Relaxed structures: Ga4AlSb5

Films of Ga4AlSb5 with (100) faces were cut to different thicknesses. Each has the bulk's composition, and bare surfaces. Indices refer to the conventional cell of the ordered crystal (I-4m2). On the cubic axes of the simpler crystal in which Al and Ga aren't told apart, (100) is of the type {110}. The in-plane lattice was held at the bulk's, and all atoms relaxed.

Ga4AlSb5 (I-4m2), relaxed in HSE06:
{"group": "I-4m2", "cell": {"a": 4.351, "c": 30.661}, "sites": [["Al", "2b", 0, 0, 0.5], ["Ga", "4e", 0, 0, 0.1003], ["Ga", "4e", 0, 0, 0.2999], ["Sb", "2d", 0, 0.5, 0.75], ["Sb", "4f", 0, 0.5, 0.1502], ["Sb", "4f", 0, 0.5, 0.5503]]}

The (100) surface of Ga4AlSb5 (I-4m2), 4.3 Å film, relaxed in HSE06:
20
Lattice="4.3507 0 0 0 30.6613 0 0 0 15.168" pbc="T T F"
Sb 0 29.443 5.991
Sb 0 23.23 6.146
Sb 0 16.965 6.19
Sb 0 4.79 6.338
Sb 0 11.071 6.411
Al 2.175 30.431 7.143
Ga 2.175 18.07 7.218
Ga 2.175 24.324 7.178
Ga 2.175 5.865 7.391
Ga 2.175 12.114 7.504
Ga 0 27.444 7.664
Ga 0 21.195 7.777
Ga 0 2.74 7.95
Ga 0 8.994 7.99
Al 0 15.1 8.025
Sb 2.175 20.12 8.83
Sb 2.175 26.401 8.757
Sb 2.175 1.635 8.978
Sb 2.175 7.899 9.022
Sb 2.175 14.113 9.177

The (100) surface of Ga4AlSb5 (I-4m2), 4.3 Å film, relaxed in PBEsol:
20
Lattice="4.336 0 0 0 30.4916 0 0 0 15.168" pbc="T T F"
Sb 0 29.363 5.856
Sb 0 16.733 6.089
Sb 0 23.162 6.332
Sb 0 4.621 6.419
Sb 0 11.207 6.421
Ga 2.168 17.831 7.125
Al 2.168 30.239 7.117
Ga 2.168 24.257 7.338
Ga 2.168 5.75 7.393
Ga 2.168 12.164 7.591
Ga 0 27.41 7.577
Ga 0 9.012 7.83
Ga 0 20.996 7.775
Ga 0 2.585 8.043
Al 0 14.993 8.051
Sb 2.168 19.867 8.749
Sb 2.168 26.453 8.747
Sb 2.168 7.916 8.836
Sb 2.168 1.487 9.079
Sb 2.168 14.117 9.312

The (100) surface of Ga4AlSb5 (I-4m2), 4.3 Å film, relaxed in r2SCAN:
20
Lattice="4.3488 0 0 0 30.6341 0 0 0 15.168" pbc="T T F"
Sb 0 29.411 5.993
Sb 0 16.957 6.196
Sb 0 23.212 6.155
Sb 0 4.789 6.345
Sb 0 11.06 6.417
Al 2.174 30.403 7.14
Ga 2.174 18.058 7.218
Ga 2.174 24.299 7.183
Ga 2.174 5.859 7.392
Ga 2.174 12.098 7.507
Ga 0 27.415 7.661
Ga 0 21.176 7.776
Ga 0 2.741 7.95
Ga 0 8.982 7.985
Al 0 15.086 8.028
Sb 2.174 20.106 8.823
Sb 2.174 26.377 8.751
Sb 2.174 1.64 8.972
Sb 2.174 7.895 9.013
Sb 2.174 14.094 9.175

The (100) surface of Ga4AlSb5 (I-4m2), 6.5 Å film, relaxed in HSE06:
30
Lattice="4.3507 0 0 0 30.6613 0 0 0 17.3359" pbc="T T F"
Sb 0 4.558 6.244
Sb 0 10.688 6.244
Sb 0 16.84 6.246
Sb 0 22.972 6.243
Sb 0 29.09 6.231
Ga 2.175 5.895 6.924
Ga 2.175 12.023 6.925
Ga 2.175 18.163 6.944
Ga 2.175 24.309 6.923
Al 2.175 30.42 6.924
Sb 2.175 1.77 8.668
Ga 0 3.361 8.668
Sb 2.175 7.898 8.668
Ga 0 9.488 8.668
Sb 2.175 14.027 8.668
Al 0 15.618 8.668
Sb 2.175 20.184 8.668
Ga 0 21.773 8.668
Sb 2.175 26.31 8.668
Ga 0 27.901 8.668
Ga 2.175 5.895 10.412
Ga 2.175 12.023 10.411
Ga 2.175 18.163 10.392
Ga 2.175 24.309 10.413
Al 2.175 30.42 10.412
Sb 0 4.558 11.092
Sb 0 10.688 11.092
Sb 0 16.84 11.09
Sb 0 22.972 11.092
Sb 0 29.09 11.105

The (100) surface of Ga4AlSb5 (I-4m2), 6.5 Å film, relaxed in PBEsol:
30
Lattice="4.336 0 0 0 30.4916 0 0 0 17.3359" pbc="T T F"
Sb 0 4.532 6.245
Sb 0 10.621 6.246
Sb 0 16.746 6.24
Sb 0 22.831 6.245
Sb 0 28.91 6.231
Ga 2.168 5.859 6.944
Ga 2.168 11.947 6.946
Ga 2.168 24.159 6.943
Ga 2.168 18.052 6.967
Al 2.168 30.241 6.951
Sb 2.168 1.784 8.668
Ga 0 3.378 8.668
Sb 2.168 7.869 8.668
Ga 0 9.461 8.668
Sb 2.168 13.959 8.668
Al 0 15.559 8.668
Sb 2.168 20.083 8.668
Ga 0 21.673 8.668
Sb 2.168 26.166 8.668
Ga 0 27.761 8.668
Ga 2.168 5.859 10.392
Ga 2.168 11.947 10.39
Ga 2.168 18.052 10.369
Ga 2.168 24.159 10.393
Al 2.168 30.241 10.385
Sb 0 4.532 11.091
Sb 0 10.621 11.09
Sb 0 16.746 11.096
Sb 0 22.831 11.091
Sb 0 28.91 11.105

The (100) surface of Ga4AlSb5 (I-4m2), 6.5 Å film, relaxed in r2SCAN:
30
Lattice="4.3488 0 0 0 30.6341 0 0 0 17.3359" pbc="T T F"
Sb 0 4.558 6.246
Sb 0 10.677 6.245
Sb 0 16.833 6.244
Sb 0 22.952 6.245
Sb 0 29.061 6.23
Ga 2.174 5.89 6.925
Ga 2.174 12.006 6.926
Ga 2.174 18.148 6.945
Ga 2.174 24.284 6.923
Al 2.174 30.396 6.916
Sb 2.174 1.771 8.668
Ga 0 3.364 8.668
Sb 2.174 7.888 8.668
Ga 0 9.479 8.668
Sb 2.174 14.008 8.668
Al 0 15.603 8.668
Sb 2.174 20.167 8.668
Ga 0 21.756 8.668
Sb 2.174 26.281 8.668
Ga 0 27.873 8.668
Ga 2.174 5.89 10.411
Ga 2.174 12.006 10.41
Ga 2.174 18.148 10.391
Ga 2.174 24.284 10.413
Al 2.174 30.396 10.42
Sb 0 4.558 11.09
Sb 0 10.677 11.09
Sb 0 16.833 11.092
Sb 0 22.952 11.091
Sb 0 29.061 11.106

The (100) surface of Ga4AlSb5 (I-4m2), 8.7 Å film, relaxed in HSE06:
40
Lattice="4.3507 0 0 0 30.6613 0 0 0 19.5039" pbc="T T F"
Sb 0 4.56 6.218
Sb 0 10.691 6.204
Sb 0 16.849 6.185
Sb 0 22.97 6.212
Sb 0 29.084 6.207
Ga 2.175 5.829 7.024
Ga 2.175 11.958 7.012
Ga 2.175 18.096 7.02
Ga 2.175 24.236 7.024
Al 2.175 30.342 7.036
Ga 0 3.24 8.546
Ga 0 9.37 8.533
Al 0 15.512 8.51
Ga 0 21.639 8.534
Ga 0 27.771 8.543
Sb 2.175 1.692 8.749
Sb 2.175 7.825 8.738
Sb 2.175 13.959 8.722
Sb 2.175 20.094 8.733
Sb 2.175 26.226 8.746
Sb 0 4.764 10.77
Sb 0 10.895 10.758
Sb 0 17.023 10.755
Sb 0 23.156 10.766
Sb 0 29.29 10.782
Al 2.175 0.181 10.994
Ga 2.175 6.308 10.97
Ga 2.175 12.44 10.961
Ga 2.175 18.571 10.958
Ga 2.175 24.7 10.971
Ga 0 2.766 12.484
Ga 0 8.905 12.48
Al 0 15.012 12.468
Ga 0 21.159 12.48
Ga 0 27.288 12.492
Sb 2.175 1.519 13.319
Sb 2.175 7.64 13.292
Sb 2.175 13.753 13.297
Sb 2.175 19.89 13.286
Sb 2.175 26.021 13.3

The (100) surface of Ga4AlSb5 (I-4m2), 8.7 Å film, relaxed in PBEsol:
40
Lattice="4.336 0 0 0 30.4916 0 0 0 19.5039" pbc="T T F"
Sb 0 4.537 6.227
Sb 0 10.626 6.219
Sb 0 16.76 6.18
Sb 0 22.837 6.22
Sb 0 28.906 6.206
Ga 2.168 11.879 7.044
Ga 2.168 17.985 7.043
Ga 2.168 24.088 7.049
Ga 2.168 5.79 7.05
Al 2.168 30.153 7.068
Ga 0 3.236 8.55
Ga 0 9.325 8.545
Al 0 15.443 8.51
Ga 0 21.525 8.538
Ga 0 27.624 8.545
Sb 2.168 7.788 8.748
Sb 2.168 13.889 8.732
Sb 2.168 19.988 8.738
Sb 2.168 26.086 8.749
Sb 2.168 1.697 8.753
Sb 0 4.742 10.765
Sb 0 10.841 10.755
Sb 0 16.943 10.751
Sb 0 23.034 10.755
Sb 0 29.134 10.772
Al 2.168 0.197 10.993
Ga 2.168 6.279 10.966
Ga 2.168 12.378 10.959
Ga 2.168 18.482 10.954
Ga 2.168 24.57 10.959
Al 0 14.908 12.436
Ga 0 2.739 12.461
Ga 0 8.842 12.455
Ga 0 21.036 12.454
Ga 0 27.124 12.46
Sb 2.168 1.514 13.324
Sb 2.168 7.591 13.284
Sb 2.168 13.66 13.298
Sb 2.168 19.783 13.277
Sb 2.168 25.872 13.285

The (100) surface of Ga4AlSb5 (I-4m2), 8.7 Å film, relaxed in r2SCAN:
40
Lattice="4.3488 0 0 0 30.6341 0 0 0 19.5039" pbc="T T F"
Sb 0 4.558 6.226
Sb 0 10.676 6.212
Sb 0 16.842 6.187
Sb 0 22.948 6.219
Sb 0 29.049 6.209
Ga 2.174 5.824 7.023
Ga 2.174 11.941 7.011
Ga 2.174 18.085 7.015
Ga 2.174 24.212 7.022
Al 2.174 30.318 7.021
Ga 0 9.362 8.544
Al 0 15.5 8.514
Ga 0 21.621 8.543
Ga 0 27.746 8.55
Ga 0 3.241 8.554
Sb 2.174 1.693 8.739
Sb 2.174 7.819 8.732
Sb 2.174 13.943 8.714
Sb 2.174 20.079 8.727
Sb 2.174 26.201 8.738
Sb 0 4.761 10.777
Sb 0 10.884 10.766
Sb 0 17.01 10.765
Sb 0 23.136 10.771
Sb 0 29.26 10.79
Ga 2.174 18.558 10.95
Al 2.174 0.183 10.99
Ga 2.174 6.304 10.961
Ga 2.174 12.429 10.954
Ga 2.174 24.679 10.96
Ga 0 2.768 12.489
Ga 0 8.895 12.482
Al 0 15.001 12.483
Ga 0 21.141 12.481
Ga 0 27.258 12.493
Sb 2.174 1.525 13.317
Sb 2.174 7.631 13.285
Sb 2.174 13.732 13.295
Sb 2.174 19.875 13.277
Sb 2.174 25.993 13.292
